Relaxed structures: Pt5Pd7

One point defect at a time was put into Pt5Pd7: Pd vacancy (site 2 of 7); Pt vacancy (site 1 of 5); Pt vacancy (site 2 of 5). The perfect cell has 36 atoms. Its lattice was held, and the atoms relaxed.

A neutral Pd vacancy (site 2 of 7) in Pt5Pd7 (Cm), 36-atom cell, relaxed in r2SCAN:
35
Lattice="-5.8707 -5.8862 -0.0079 -5.8707 5.8862 -0.0079 3.9106 0 -7.827" pbc="T T T"
Pt -0.002 0 -7.825
Pt -1.961 -3.93 -5.88
Pt -3.93 -1.954 -5.897
Pd -0.003 -1.963 -5.851
Pd -5.893 0 -5.861
Pt -1.95 0 -5.879
Pt 1.949 0 -5.864
Pt -3.93 1.954 -5.897
Pd -0.003 1.963 -5.851
Pt -1.961 3.93 -5.88
Pd -3.914 -3.942 -3.895
Pd -5.902 -1.962 -3.899
Pd -1.96 -1.968 -3.89
Pd -7.887 0 -3.864
Pd -3.905 0 -3.935
Pd 0.009 0 -3.874
Pd -5.902 1.962 -3.899
Pd -1.96 1.968 -3.89
Pd -3.914 3.942 -3.895
Pd -5.82 -3.959 -1.966
Pd -3.919 -1.962 -1.968
Pt -7.891 -1.916 -1.958
Pd -5.87 0 -1.971
Pt -7.891 1.916 -1.958
Pd -3.919 1.962 -1.968
Pd -5.82 3.959 -1.966
Pt -1.955 0 -1.944
Pd -11.692 0 -0.057
Pt -7.878 0 -0.055
Pt -7.818 -3.916 -0.025
Pd -5.871 -1.962 -0.028
Pt -9.793 -1.928 -0.047
Pt -9.793 1.928 -0.047
Pd -5.871 1.962 -0.028
Pt -7.818 3.916 -0.025

A neutral Pd vacancy (site 2 of 7) in Pt5Pd7 (Cm), 36-atom cell, relaxed in PBEsol:
35
Lattice="-5.8334 -5.8438 -0.0069 -5.8334 5.8438 -0.0069 3.887 0 -7.764" pbc="T T T"
Pt -0.003 0 -7.763
Pt -1.947 -3.902 -5.829
Pt -3.903 -1.942 -5.841
Pd -0.002 -1.949 -5.806
Pd -5.851 0 -5.818
Pt -1.941 0 -5.828
Pt 1.938 0 -5.813
Pt -3.903 1.942 -5.841
Pd -0.002 1.949 -5.806
Pt -1.947 3.902 -5.829
Pd -3.89 -3.917 -3.86
Pd -1.947 -1.954 -3.862
Pd -5.859 -1.95 -3.869
Pd -3.883 0 -3.895
Pd -5.859 1.95 -3.869
Pd -1.947 1.954 -3.862
Pd -3.89 3.917 -3.86
Pd -7.829 0 -3.842
Pd 0.011 0 -3.847
Pd -5.837 0 -1.954
Pd -5.791 -3.929 -1.95
Pd -3.895 -1.952 -1.95
Pt -7.833 -1.905 -1.946
Pt -1.94 0 -1.935
Pt -7.833 1.905 -1.946
Pd -3.895 1.952 -1.95
Pd -5.791 3.929 -1.95
Pd -11.624 0 -0.052
Pt -7.824 0 -0.05
Pt -7.77 -3.889 -0.023
Pt -9.73 -1.915 -0.044
Pd -5.836 -1.949 -0.023
Pt -9.73 1.915 -0.044
Pd -5.836 1.949 -0.023
Pt -7.77 3.889 -0.023

A neutral Pt vacancy (site 1 of 5) in Pt5Pd7 (Cm), 36-atom cell, relaxed in r2SCAN:
35
Lattice="-5.8707 -5.8862 -0.0079 -5.8707 5.8862 -0.0079 3.9106 0 -7.827" pbc="T T T"
Pt -5.812 -1.927 -7.835
Pd -7.81 0 -7.841
Pt -5.812 1.927 -7.835
Pt -1.945 -3.92 -5.897
Pd -0.017 -1.957 -5.885
Pt -3.93 -1.945 -5.906
Pd -5.823 0 -5.928
Pt -2.019 0 -5.91
Pt 1.948 0 -5.871
Pt -3.93 1.945 -5.906
Pd -0.017 1.957 -5.885
Pt -1.945 3.92 -5.897
Pd -3.903 -3.935 -3.905
Pd -5.894 -1.963 -3.925
Pd -1.978 -1.943 -3.93
Pd -7.828 0 -3.92
Pd -3.93 0 -3.925
Pd -0.005 0 -3.896
Pd -1.978 1.943 -3.93
Pd -5.894 1.963 -3.925
Pd -3.903 3.935 -3.905
Pd -5.852 -3.925 -1.944
Pt -7.837 -1.963 -1.94
Pd -3.94 -1.96 -1.943
Pd -9.717 0 -1.907
Pd -5.939 0 -1.937
Pt -1.971 0 -1.949
Pt -7.837 1.963 -1.94
Pd -3.94 1.96 -1.943
Pd -5.852 3.925 -1.944
Pt -7.823 -3.925 -0.011
Pd -5.941 -1.91 -0.009
Pt -3.951 0 -0.006
Pd -5.941 1.91 -0.009
Pt -7.823 3.925 -0.011

A neutral Pt vacancy (site 1 of 5) in Pt5Pd7 (Cm), 36-atom cell, relaxed in PBEsol:
35
Lattice="-5.8334 -5.8438 -0.0069 -5.8334 5.8438 -0.0069 3.887 0 -7.764" pbc="T T T"
Pt -5.782 -1.913 -7.772
Pd -7.763 0 -7.777
Pt -5.782 1.913 -7.772
Pt -3.903 -1.927 -5.854
Pd -5.789 0 -5.874
Pt -1.999 0 -5.856
Pt -3.903 1.927 -5.854
Pt -1.934 -3.892 -5.845
Pd -0.014 -1.946 -5.836
Pt 1.936 0 -5.821
Pd -0.014 1.946 -5.836
Pt -1.934 3.892 -5.845
Pd -3.881 -3.904 -3.874
Pd -5.851 -1.946 -3.891
Pd -1.961 -1.935 -3.895
Pd -7.779 0 -3.887
Pd -3.901 0 -3.89
Pd -0.005 0 -3.868
Pd -5.851 1.946 -3.891
Pd -1.961 1.935 -3.895
Pd -3.881 3.904 -3.874
Pd -5.82 -3.895 -1.93
Pt -7.785 -1.941 -1.926
Pd -3.912 -1.948 -1.928
Pd -9.665 0 -1.899
Pd -5.895 0 -1.922
Pt -1.956 0 -1.938
Pt -7.785 1.941 -1.926
Pd -3.912 1.948 -1.928
Pd -5.82 3.895 -1.93
Pt -7.776 -3.892 -0.011
Pd -5.898 -1.899 -0.007
Pt -3.923 0 -0.005
Pd -5.898 1.899 -0.007
Pt -7.776 3.892 -0.011

A neutral Pt vacancy (site 2 of 5) in Pt5Pd7 (Cm), 36-atom cell, relaxed in r2SCAN:
35
Lattice="-5.8707 -5.8862 -0.0079 -5.8707 5.8862 -0.0079 3.9106 0 -7.827" pbc="T T T"
Pt -3.91 -3.911 -7.824
Pt -0.018 -3.908 -7.806
Pd -1.954 -1.89 -7.787
Pt -3.906 0 -7.797
Pt -0.002 0 -7.821
Pd -1.954 1.89 -7.787
Pt -3.91 3.911 -7.824
Pt -0.018 3.908 -7.806
Pt -1.963 -3.896 -5.877
Pt -3.9 -1.91 -5.88
Pd -0.043 -1.902 -5.868
Pd -5.894 0 -5.869
Pt 1.94 0 -5.874
Pt -3.9 1.91 -5.88
Pd -0.043 1.902 -5.868
Pt -1.963 3.896 -5.877
Pd -3.886 0 -3.967
Pd -3.912 -3.909 -3.943
Pd -5.891 -1.967 -3.944
Pd -1.972 -1.931 -3.945
Pd -7.847 0 -3.908
Pd -0.029 0 -3.935
Pd -1.972 1.931 -3.945
Pd -5.891 1.967 -3.944
Pd -3.912 3.909 -3.943
Pd -5.872 -3.909 -1.977
Pd -3.916 -1.951 -1.962
Pd -9.809 0 -1.97
Pd -5.863 0 -1.969
Pt -1.946 0 -1.987
Pd -3.916 1.951 -1.962
Pd -5.872 3.909 -1.977
Pt -7.835 -1.95 -1.934
Pt -7.835 1.95 -1.934
Pd -0.005 0 -0.003

A neutral Pt vacancy (site 2 of 5) in Pt5Pd7 (Cm), 36-atom cell, relaxed in PBEsol:
35
Lattice="-5.8334 -5.8438 -0.0069 -5.8334 5.8438 -0.0069 3.887 0 -7.764" pbc="T T T"
Pt -3.887 -3.884 -7.762
Pt -0.008 0 -7.755
Pt -3.887 3.884 -7.762
Pt -0.015 -3.883 -7.748
Pd -1.943 -1.885 -7.726
Pt -3.879 0 -7.738
Pd -1.943 1.885 -7.726
Pt -0.015 3.883 -7.748
Pt -1.95 -3.871 -5.826
Pt -3.872 -1.9 -5.828
Pd -0.039 -1.896 -5.821
Pd -5.847 0 -5.822
Pt 1.925 0 -5.821
Pt -3.872 1.9 -5.828
Pd -0.039 1.896 -5.821
Pt -1.95 3.871 -5.826
Pd -3.89 -3.883 -3.904
Pd -5.848 -1.952 -3.908
Pd -1.958 -1.918 -3.913
Pd -7.793 0 -3.88
Pd -3.862 0 -3.925
Pd -0.03 0 -3.903
Pd -1.958 1.918 -3.913
Pd -5.848 1.952 -3.908
Pd -3.89 3.883 -3.904
Pd -5.838 -3.884 -1.96
Pd -9.744 0 -1.953
Pt -1.937 0 -1.97
Pd -5.838 3.884 -1.96
Pt -7.782 -1.938 -1.927
Pd -3.893 -1.938 -1.945
Pd -5.828 0 -1.948
Pt -7.782 1.938 -1.927
Pd -3.893 1.938 -1.945
Pd -0.006 0 -0.001
